Relaxed structures: Sc3Ga2Al3P8

One point defect at a time was put into Sc3Ga2Al3P8: Ga-on-P antisite (next to 2 Al, 1 Ga and 1 Sc); Sc vacancy (site 2 of 2); Ga vacancy (site 2 of 2). The perfect cell has 32 atoms. Its lattice was held, and the atoms relaxed.

A neutral Ga-on-P antisite (next to 2 Al, 1 Ga and 1 Sc) in Sc3Ga2Al3P8 (Cmm2), 32-atom cell, relaxed in r2SCAN (VASP):
32
Lattice="7.9186 0 0 0 -7.915 0 -3.9593 -3.9575 -11.4778" pbc="T T T"
Ga -0.133 -7.915 -11.385
Al -0.074 -3.958 -11.39
Al 3.857 -7.915 -11.306
Ga 3.889 -3.958 -11.308
P -0.126 -9.894 -10.051
P -0.126 -5.936 -10.051
P 3.873 -9.897 -9.938
P 3.873 -5.933 -9.938
Al 1.796 -9.801 -8.673
Al 1.796 -6.029 -8.673
Al -2.039 -9.899 -8.629
Al -2.039 -5.931 -8.629
Ga 2.541 -3.958 -7.564
P -1.961 -7.915 -7.309
P 1.849 -7.915 -7.324
P -1.946 -3.958 -7.285
Sc 0.334 -3.958 -6.068
Ga -0.035 -7.915 -5.904
Sc 3.913 -7.915 -5.79
Ga 4.11 -3.958 -5.705
P 0.089 -5.973 -4.513
P 0.089 -1.942 -4.513
P 4.077 -5.872 -4.301
P 4.077 -2.043 -4.301
Sc 2.009 -5.935 -2.83
Sc 6.085 -5.923 -2.791
Sc 2.009 -1.98 -2.83
Sc 6.085 -1.992 -2.791
P 1.892 -7.915 -1.215
P 5.894 -7.915 -1.198
P 1.823 -3.958 -1.224
P 5.868 -3.958 -1.172

A neutral Ga-on-P antisite (next to 2 Al, 1 Ga and 1 Sc) in Sc3Ga2Al3P8 (Cmm2), 32-atom cell, relaxed in PBEsol (VASP):
32
Lattice="7.8752 0 0 0 -7.8764 0 -3.9376 -3.9382 -11.4507" pbc="T T T"
Ga -0.181 -7.876 -11.378
Al -0.119 -3.938 -11.392
Al 3.79 -7.876 -11.262
Ga 3.837 -3.938 -11.288
P -0.17 -9.845 -10.046
P -0.17 -5.908 -10.046
P 3.821 -9.867 -9.895
P 3.821 -5.886 -9.895
Al 1.733 -9.767 -8.653
Al 1.733 -5.986 -8.653
Al -2.049 -9.853 -8.585
Al -2.049 -5.9 -8.585
Ga 2.628 -3.938 -7.576
P -1.992 -7.876 -7.255
P 1.825 -7.876 -7.307
P -1.86 -3.938 -7.241
Sc 0.435 -3.938 -6.07
Ga -0.05 -7.876 -5.881
Sc 3.851 -7.876 -5.74
Ga 4.17 -3.938 -5.676
P 0.13 -5.927 -4.517
P 0.13 -1.949 -4.517
P 4.115 -5.847 -4.274
P 4.115 -2.03 -4.274
Sc 2.03 -5.896 -2.84
Sc 6.117 -5.889 -2.774
Sc 2.03 -1.981 -2.84
Sc 6.117 -1.988 -2.774
P 1.828 -7.876 -1.253
P 5.834 -7.876 -1.212
P 1.757 -3.938 -1.239
P 5.793 -3.938 -1.175

A neutral Sc vacancy (site 2 of 2) in Sc3Ga2Al3P8 (Cmm2), 32-atom cell, spin-polarized, relaxed in r2SCAN (VASP) (doubtful: the cell, or its vacuum, may be too small for this result):
{"group": "Imm2", "cell": {"a": 7.915, "b": 7.919, "c": 22.956}, "sites": [["Al", "2b", 0, 0.5, 0.0088], ["Al", "2b", 0, 0.5, 0.5046], ["Al", "8e", 0.2427, 0.2487, 0.1223], ["Ga", "2a", 0, 0, 0.0057], ["Ga", "2a", 0, 0, 0.2406], ["Ga", "2a", 0, 0, 0.5048], ["Ga", "2a", 0, 0, 0.725], ["P", "4c", 0.1428, 0, 0.8161], ["P", "4c", 0.2327, 0, 0.3079], ["P", "4c", 0.2496, 0, 0.565], ["P", "4c", 0.2498, 0.5, 0.5633], ["P", "4d", 0, 0.2494, 0.1828], ["P", "4d", 0, 0.2532, 0.676], ["P", "4d", 0, 0.2536, 0.4455], ["P", "4d", 0, 0.257, 0.95], ["Sc", "2b", 0, 0.5, 0.7482], ["Sc", "8e", 0.242, 0.2539, 0.8778]]}

A neutral Sc vacancy (site 2 of 2) in Sc3Ga2Al3P8 (Cmm2), 32-atom cell, spin-polarized, relaxed in PBEsol (VASP) (doubtful: the cell, or its vacuum, may be too small for this result):
{"group": "Imm2", "cell": {"a": 7.875, "b": 7.876, "c": 22.901}, "sites": [["Al", "2b", 0, 0.5, 0.4911], ["Al", "2b", 0, 0.5, 0.9953], ["Al", "8e", 0.2491, 0.2414, 0.8773], ["Ga", "2a", 0, 0, 0.276], ["Ga", "2a", 0, 0, 0.496], ["Ga", "2a", 0, 0, 0.7611], ["Ga", "2a", 0, 0, 0.9948], ["P", "4c", 0.2423, 0.5, 0.3156], ["P", "4c", 0.243, 0.5, 0.8235], ["P", "4c", 0.2435, 0.5, 0.5507], ["P", "4c", 0.2467, 0.5, 0.0551], ["P", "4d", 0, 0.1434, 0.1843], ["P", "4d", 0, 0.2303, 0.6919], ["P", "4d", 0, 0.2479, 0.4352], ["P", "4d", 0, 0.2488, 0.9366], ["Sc", "2b", 0, 0.5, 0.7499], ["Sc", "8e", 0.2462, 0.2582, 0.6225]]}
